Relaxed structures: C2H6Hg

Hydrostatic pressure was applied to C2H6Hg. The atoms and the lattice relaxed at each pressure.

C2H6Hg (P21/c), relaxed in r2SCAN+rVV10 (VASP):
{"group": "P2_1/c", "cell": {"a": 3.811, "b": 7.514, "c": 7.325, "beta": 116.89}, "sites": [["C", "4e", 0.3375, 0.6774, 0.7399], ["H", "4e", 0.2065, 0.6897, 0.2016], ["H", "4e", 0.3476, 0.6343, 0.8848], ["H", "4e", 0.3624, 0.1834, 0.7428], ["Hg", "2a", 0, 0, 0]]}

C2H6Hg (P21/c), relaxed in HSE06+D3 (VASP):
{"group": "P2_1/c", "cell": {"a": 4.054, "b": 7.936, "c": 7.255, "beta": 119.5}, "sites": [["C", "4e", 0.3499, 0.662, 0.7509], ["H", "4e", 0.2433, 0.7093, 0.2099], ["H", "4e", 0.3547, 0.6261, 0.8973], ["H", "4e", 0.3609, 0.1582, 0.7226], ["Hg", "2a", 0, 0, 0]]}

C2H6Hg (P21/c), relaxed in PBEsol+D3(BJ) (SIESTA):
{"group": "P2_1/c", "cell": {"a": 3.669, "b": 7.344, "c": 7.205, "beta": 117.14}, "sites": [["C", "4e", 0.3433, 0.6708, 0.7496], ["H", "4e", 0.2053, 0.6884, 0.2172], ["H", "4e", 0.3337, 0.181, 0.7292], ["H", "4e", 0.356, 0.6202, 0.8999], ["Hg", "2a", 0, 0, 0]]}

C2H6Hg (P21/c), at 0.5 GPa, relaxed in r2SCAN+D3(BJ) (our DFT code) (doubtful):
{"group": "P2_1/c", "cell": {"a": 3.791, "b": 7.587, "c": 7.135, "beta": 117.62}, "sites": [["C", "4e", 0.3439, 0.6709, 0.7507], ["H", "4e", 0.2178, 0.6967, 0.211], ["H", "4e", 0.3488, 0.6291, 0.898], ["H", "4e", 0.3517, 0.1745, 0.7267], ["Hg", "2a", 0, 0, 0]]}

C2H6Hg (P21/c), at 0.5 GPa, relaxed in rVV10 (our DFT code):
{"group": "P2_1/c", "cell": {"a": 3.791, "b": 7.858, "c": 7.025, "beta": 118.27}, "sites": [["C", "4e", 0.3409, 0.6632, 0.7682], ["H", "4e", 0.2167, 0.7078, 0.2257], ["H", "4e", 0.3282, 0.6206, 0.9134], ["H", "4e", 0.3461, 0.1647, 0.6987], ["Hg", "2a", 0, 0, 0]]}

C2H6Hg (P21/c), at 0.5 GPa, relaxed in r2SCAN+rVV10 (VASP):
{"group": "P2_1/c", "cell": {"a": 3.758, "b": 7.594, "c": 7.071, "beta": 117.57}, "sites": [["C", "4e", 0.3496, 0.6724, 0.7531], ["H", "4e", 0.2198, 0.6954, 0.2123], ["H", "4e", 0.3438, 0.1763, 0.726], ["H", "4e", 0.3573, 0.6307, 0.9029], ["Hg", "2a", 0, 0, 0]]}

C2H6Hg (P21/c), at 0.5 GPa, relaxed in HSE06+D3 (VASP):
{"group": "P2_1/c", "cell": {"a": 3.944, "b": 8.028, "c": 6.992, "beta": 120.4}, "sites": [["C", "4e", 0.363, 0.6609, 0.7626], ["H", "4e", 0.2502, 0.7123, 0.2171], ["H", "4e", 0.3374, 0.1574, 0.7071], ["H", "4e", 0.3692, 0.6267, 0.9151], ["Hg", "2a", 0, 0, 0]]}

C2H6Hg (P21/c), at 0.5 GPa, relaxed in PBEsol+D3(BJ) (SIESTA):
{"group": "P2_1/c", "cell": {"a": 3.619, "b": 7.364, "c": 7.012, "beta": 117.24}, "sites": [["C", "4e", 0.3492, 0.6708, 0.7558], ["H", "4e", 0.2098, 0.6887, 0.2199], ["H", "4e", 0.3229, 0.1797, 0.7219], ["H", "4e", 0.361, 0.6227, 0.9107], ["Hg", "2a", 0, 0, 0]]}

C2H6Hg (P21/c), at 1 GPa, relaxed in r2SCAN+D3(BJ) (our DFT code) (doubtful):
{"group": "P2_1/c", "cell": {"a": 3.741, "b": 7.613, "c": 6.968, "beta": 117.99}, "sites": [["C", "4e", 0.3501, 0.6695, 0.7587], ["H", "4e", 0.2225, 0.6986, 0.2167], ["H", "4e", 0.3401, 0.1723, 0.7164], ["H", "4e", 0.3536, 0.6285, 0.9093], ["Hg", "2a", 0, 0, 0]]}

C2H6Hg (P21/c), at 1 GPa, relaxed in rVV10 (our DFT code):
{"group": "P2_1/c", "cell": {"a": 3.741, "b": 7.892, "c": 6.865, "beta": 118.63}, "sites": [["C", "4e", 0.3474, 0.6628, 0.7748], ["H", "4e", 0.2212, 0.7088, 0.2295], ["H", "4e", 0.3345, 0.6217, 0.9237], ["H", "4e", 0.3346, 0.1638, 0.6902], ["Hg", "2a", 0, 0, 0]]}

C2H6Hg (P21/c), at 1 GPa, relaxed in r2SCAN+rVV10 (VASP):
{"group": "P2_1/c", "cell": {"a": 3.716, "b": 7.652, "c": 6.888, "beta": 118.19}, "sites": [["C", "4e", 0.3596, 0.6696, 0.7627], ["H", "4e", 0.23, 0.6988, 0.2191], ["H", "4e", 0.3284, 0.1718, 0.7134], ["H", "4e", 0.3657, 0.6295, 0.9164], ["Hg", "2a", 0, 0, 0]]}

C2H6Hg (P21/c), at 1 GPa, relaxed in HSE06+D3 (VASP):
{"group": "P2_1/c", "cell": {"a": 3.87, "b": 7.976, "c": 6.862, "beta": 120.34}, "sites": [["C", "4e", 0.3674, 0.6611, 0.7685], ["H", "4e", 0.2528, 0.7113, 0.2216], ["H", "4e", 0.3266, 0.1574, 0.6993], ["H", "4e", 0.3709, 0.6269, 0.9231], ["Hg", "2a", 0, 0, 0]]}

C2H6Hg (P21/c), at 1 GPa, relaxed in PBEsol+D3(BJ) (SIESTA):
{"group": "P2_1/c", "cell": {"a": 3.588, "b": 7.502, "c": 6.699, "beta": 117.94}, "sites": [["C", "4e", 0.3615, 0.6698, 0.766], ["H", "4e", 0.2191, 0.6925, 0.2235], ["H", "4e", 0.308, 0.1773, 0.7114], ["H", "4e", 0.3783, 0.6271, 0.9307], ["Hg", "2a", 0, 0, 0]]}

C2H6Hg (P21/c), at 1.5 GPa, relaxed in r2SCAN+D3(BJ) (our DFT code) (doubtful):
{"group": "P2_1/c", "cell": {"a": 3.701, "b": 7.674, "c": 6.806, "beta": 118.62}, "sites": [["C", "4e", 0.3624, 0.6677, 0.7659], ["H", "4e", 0.2338, 0.7012, 0.2216], ["H", "4e", 0.3238, 0.1695, 0.7083], ["H", "4e", 0.3689, 0.6285, 0.9212], ["Hg", "2a", 0, 0, 0]]}

C2H6Hg (P21/c), at 1.5 GPa, relaxed in rVV10 (our DFT code):
{"group": "P2_1/c", "cell": {"a": 3.702, "b": 7.912, "c": 6.74, "beta": 118.89}, "sites": [["C", "4e", 0.3529, 0.6624, 0.7802], ["H", "4e", 0.2253, 0.7095, 0.2329], ["H", "4e", 0.3252, 0.163, 0.6834], ["H", "4e", 0.34, 0.6223, 0.9321], ["Hg", "2a", 0, 0, 0]]}

C2H6Hg (P21/c), at 1.5 GPa, relaxed in r2SCAN+rVV10 (VASP):
{"group": "P2_1/c", "cell": {"a": 3.679, "b": 7.704, "c": 6.747, "beta": 118.72}, "sites": [["C", "4e", 0.3686, 0.6682, 0.7695], ["H", "4e", 0.2371, 0.7012, 0.2237], ["H", "4e", 0.3156, 0.1699, 0.7055], ["H", "4e", 0.3769, 0.6293, 0.9271], ["Hg", "2a", 0, 0, 0]]}

C2H6Hg (P21/c), at 1.5 GPa, relaxed in HSE06+D3 (VASP):
{"group": "P2_1/c", "cell": {"a": 3.813, "b": 7.924, "c": 6.766, "beta": 120.27}, "sites": [["C", "4e", 0.3711, 0.6618, 0.7725], ["H", "4e", 0.2549, 0.7099, 0.2245], ["H", "4e", 0.3181, 0.1579, 0.6941], ["H", "4e", 0.3732, 0.6275, 0.9288], ["Hg", "2a", 0, 0, 0]]}

C2H6Hg (P21/c), at 1.5 GPa, relaxed in PBEsol+D3(BJ) (SIESTA):
{"group": "P2_1/c", "cell": {"a": 3.551, "b": 7.63, "c": 6.486, "beta": 118.88}, "sites": [["C", "4e", 0.3753, 0.6681, 0.7754], ["H", "4e", 0.2278, 0.6971, 0.2285], ["H", "4e", 0.2904, 0.1754, 0.7015], ["H", "4e", 0.3991, 0.6281, 0.9478], ["Hg", "2a", 0, 0, 0]]}

C2H6Hg (P21/c), at 2 GPa, relaxed in r2SCAN+D3(BJ) (our DFT code):
{"group": "P2_1/c", "cell": {"a": 3.665, "b": 7.707, "c": 6.69, "beta": 118.98}, "sites": [["C", "4e", 0.3694, 0.667, 0.7712], ["H", "4e", 0.2383, 0.7027, 0.2252], ["H", "4e", 0.3136, 0.1687, 0.7025], ["H", "4e", 0.3783, 0.6285, 0.9298], ["Hg", "2a", 0, 0, 0]]}

C2H6Hg (P21/c), at 2 GPa, relaxed in rVV10 (our DFT code):
{"group": "P2_1/c", "cell": {"a": 3.665, "b": 7.926, "c": 6.644, "beta": 119.1}, "sites": [["C", "4e", 0.3567, 0.6623, 0.7846], ["H", "4e", 0.2272, 0.7101, 0.2357], ["H", "4e", 0.3177, 0.1628, 0.6777], ["H", "4e", 0.3439, 0.6227, 0.9387], ["Hg", "2a", 0, 0, 0]]}

C2H6Hg (P21/c), at 2 GPa, relaxed in r2SCAN+rVV10 (VASP):
{"group": "P2_1/c", "cell": {"a": 3.646, "b": 7.732, "c": 6.642, "beta": 119.05}, "sites": [["C", "4e", 0.3752, 0.6673, 0.7747], ["H", "4e", 0.2418, 0.7027, 0.2273], ["H", "4e", 0.3057, 0.1687, 0.6994], ["H", "4e", 0.3846, 0.6291, 0.9352], ["Hg", "2a", 0, 0, 0]]}

C2H6Hg (P21/c), at 2 GPa, relaxed in HSE06+D3 (VASP):
{"group": "P2_1/c", "cell": {"a": 3.76, "b": 7.889, "c": 6.684, "beta": 120.25}, "sites": [["C", "4e", 0.3746, 0.6621, 0.7761], ["H", "4e", 0.2554, 0.7092, 0.2272], ["H", "4e", 0.3106, 0.1587, 0.6903], ["H", "4e", 0.3768, 0.6276, 0.9342], ["Hg", "2a", 0, 0, 0]]}

C2H6Hg (P21/c), at 2 GPa, relaxed in PBEsol+D3(BJ) (SIESTA):
{"group": "P2_1/c", "cell": {"a": 3.521, "b": 7.645, "c": 6.391, "beta": 119.0}, "sites": [["C", "4e", 0.3788, 0.6678, 0.7796], ["H", "4e", 0.2287, 0.6979, 0.231], ["H", "4e", 0.2841, 0.1752, 0.6969], ["H", "4e", 0.4033, 0.6284, 0.9549], ["Hg", "2a", 0, 0, 0]]}
